Relaxed structures: MoSiC2

Films of MoSiC2 with (11-20) faces were cut to different thicknesses. Each has the bulk's composition, and bare surfaces. Indices refer to the conventional cell of the ordered crystal (P3m1). The in-plane lattice was held at the bulk's, and all atoms relaxed.

The (11-20) surface of MoSiC2 (P3m1), 4.7 Å film, relaxed in PBE:
12
Lattice="5.5731 0 0 0 5.4012 0 0 0 16.1189" pbc="T T F"
C 0.842 0.9 6.412
C 3.523 4.627 6.58
Si 2.636 0.811 6.698
Mo 5.449 4.6 6.726
Mo 5.511 1.6 8.059
C 3.433 1.875 8.059
C 0.931 3.414 8.059
Si 2.844 3.644 8.059
Si 2.636 0.811 9.421
Mo 5.449 4.6 9.393
C 3.523 4.627 9.538
C 0.842 0.9 9.707

The (11-20) surface of MoSiC2 (P3m1), 4.7 Å film, relaxed in r2SCAN:
12
Lattice="5.5433 0 0 0 5.3893 0 0 0 16.1189" pbc="T T F"
C 0.855 0.91 6.406
C 3.5 4.611 6.592
Si 2.628 0.802 6.703
Mo 5.427 4.606 6.724
Mo 5.473 1.568 8.059
C 3.403 1.867 8.059
C 0.909 3.414 8.059
Si 2.814 3.628 8.059
Si 2.628 0.802 9.415
Mo 5.427 4.606 9.395
C 3.5 4.611 9.527
C 0.855 0.91 9.713

The (11-20) surface of MoSiC2 (P3m1), 6.2 Å film, relaxed in PBE:
16
Lattice="5.5731 0 0 0 5.4012 0 0 0 17.6783" pbc="T T F"
C 0.837 0.951 6.365
C 3.513 4.638 6.607
Si 2.598 0.794 6.73
Mo 5.454 4.679 6.708
C 3.406 1.822 8.043
C 0.908 3.496 7.986
Si 2.842 3.613 8.023
Mo 5.521 1.611 8.092
Mo 5.521 4.311 9.586
C 3.406 4.523 9.636
C 0.908 0.795 9.692
Si 2.842 0.913 9.655
Si 2.598 3.495 10.948
Mo 5.454 1.979 10.971
C 3.513 1.938 11.071
C 0.837 3.651 11.314

The (11-20) surface of MoSiC2 (P3m1), 7.8 Å film, relaxed in PBE:
20
Lattice="5.5731 0 0 0 5.4012 0 0 0 19.2377" pbc="T T F"
C 0.821 0.95 6.378
C 3.508 4.615 6.622
Si 2.6 0.779 6.724
Mo 5.449 4.664 6.738
Mo 5.523 1.694 8.038
C 3.409 1.816 8.038
C 0.887 3.513 8.044
Si 2.823 3.599 8.048
C 0.917 0.898 9.619
Si 2.865 0.89 9.619
C 3.379 4.478 9.619
Mo 5.497 4.486 9.619
Mo 5.523 1.694 11.199
C 3.409 1.816 11.2
C 0.887 3.513 11.194
Si 2.823 3.599 11.19
Si 2.6 0.779 12.514
Mo 5.449 4.664 12.5
C 3.508 4.615 12.615
C 0.821 0.95 12.86

The (11-20) surface of MoSiC2 (P3m1), 7.8 Å film, relaxed in r2SCAN:
20
Lattice="5.5433 0 0 0 5.3893 0 0 0 19.2377" pbc="T T F"
C 0.857 0.982 6.371
C 3.49 4.602 6.633
Si 2.61 0.779 6.729
Mo 5.433 4.7 6.731
Mo 5.497 1.657 8.042
C 0.859 3.504 8.001
Si 2.79 3.586 8.036
C 3.38 1.812 8.051
C 0.902 0.859 9.619
Si 2.84 0.887 9.619
Mo 5.447 4.44 9.619
C 3.341 4.46 9.619
Mo 5.497 1.657 11.196
C 3.38 1.812 11.186
C 0.859 3.504 11.237
Si 2.79 3.586 11.202
Si 2.61 0.779 12.508
Mo 5.433 4.7 12.507
C 3.49 4.602 12.605
C 0.857 0.982 12.866

The (11-20) surface of MoSiC2 (P3m1), 9.4 Å film, relaxed in PBE:
24
Lattice="5.5731 0 0 0 5.4012 0 0 0 20.7972" pbc="T T F"
C 0.834 0.976 6.382
C 3.508 4.616 6.627
Si 2.605 0.781 6.736
Mo 5.456 4.691 6.697
C 0.873 3.52 7.974
Si 2.82 3.599 8.044
Mo 5.525 1.688 8.069
C 3.405 1.814 8.053
Si 2.826 0.888 9.631
C 3.382 4.488 9.62
Mo 5.496 4.468 9.57
C 0.888 0.878 9.668
C 0.888 3.579 11.129
C 3.382 1.787 11.177
Mo 5.496 1.768 11.228
Si 2.826 3.588 11.166
Mo 5.525 4.388 12.729
C 3.405 4.515 12.744
C 0.873 0.82 12.823
Si 2.82 0.899 12.753
Mo 5.456 1.99 14.1
Si 2.605 3.481 14.061
C 3.508 1.916 14.171
C 0.834 3.677 14.416

The (11-20) surface of MoSiC2 (P3m1), 9.4 Å film, relaxed in r2SCAN:
24
Lattice="5.5433 0 0 0 5.3893 0 0 0 20.7972" pbc="T T F"
C 0.858 0.988 6.381
C 3.487 4.605 6.642
Si 2.609 0.781 6.747
Mo 5.434 4.703 6.7
C 0.857 3.506 7.96
Si 2.796 3.589 8.044
Mo 5.502 1.665 8.067
C 3.378 1.811 8.07
Si 2.803 0.885 9.639
C 3.353 4.476 9.618
Mo 5.467 4.453 9.557
C 0.874 0.873 9.678
C 0.874 3.568 11.119
C 3.353 1.782 11.179
Mo 5.467 1.758 11.24
Si 2.803 3.579 11.158
Mo 5.502 4.359 12.73
C 3.378 4.506 12.727
C 0.857 0.812 12.837
Si 2.796 0.894 12.753
Si 2.609 3.476 14.05
Mo 5.434 2.009 14.098
C 3.487 1.91 14.155
C 0.858 3.682 14.417
